Relaxed structures: Cu2GeSe2Te

Films of Cu2GeSe2Te were cut with (010) or (100) faces. Each has the bulk's composition, and bare surfaces. Indices refer to the conventional cell of the ordered crystal (Imm2). The in-plane lattice was held at the bulk's, and all atoms relaxed.

The (010) surface of Cu2GeSe2Te (Imm2), 11.9 Å film, relaxed in r2SCAN (VASP):
12
Lattice="4.0675 0 0 0 5.7332 0 0 0 23.1028" pbc="T T F"
Se 2.034 1.326 6.468
Cu 0 0.296 6.968
Ge 2.034 2.434 8.55
Te 0 4.144 8.597
Se 2.034 1.22 10.614
Cu 0 5.672 10.678
Cu 2.034 2.806 12.425
Se 0 4.087 12.488
Te 2.034 1.278 14.506
Ge 0 5.3 14.553
Cu 2.034 3.162 16.135
Se 0 4.193 16.635

The (010) surface of Cu2GeSe2Te (Imm2), 11.9 Å film, relaxed in PBEsol (VASP):
12
Lattice="4.0481 0 0 0 5.6821 0 0 0 23.1028" pbc="T T F"
Se 2.024 1.312 6.469
Cu 0 0.312 6.992
Ge 2.024 2.404 8.569
Te 0 4.12 8.617
Se 2.024 1.189 10.647
Cu 0 5.62 10.681
Cu 2.024 2.779 12.422
Se 0 4.03 12.456
Te 2.024 1.279 14.485
Ge 0 5.245 14.533
Cu 2.024 3.153 16.111
Se 0 4.153 16.634

The (100) surface of Cu2GeSe2Te (Imm2), 8.1 Å film, relaxed in r2SCAN (VASP):
24
Lattice="11.9343 0 0 0 5.7332 0 0 0 19.076" pbc="T T F"
Te 0 1.377 6.179
Se 3.962 1.313 6.305
Se 7.972 1.313 6.305
Cu 2.104 2.508 7.076
Cu 9.83 2.508 7.076
Ge 5.967 2.04 7.229
Ge 0 5.595 8.244
Cu 3.947 0.276 8.476
Cu 7.988 0.276 8.476
Se 2.065 4.36 8.512
Se 9.869 4.36 8.512
Te 5.967 4.259 8.636
Te 0 1.392 10.44
Se 3.902 1.493 10.564
Se 8.032 1.493 10.564
Cu 2.02 3.143 10.6
Cu 9.914 3.143 10.6
Ge 5.967 2.728 10.832
Ge 0 4.907 11.847
Cu 3.863 5.374 12
Cu 8.071 5.374 12
Se 2.005 4.18 12.771
Se 9.929 4.18 12.771
Te 5.967 4.243 12.897
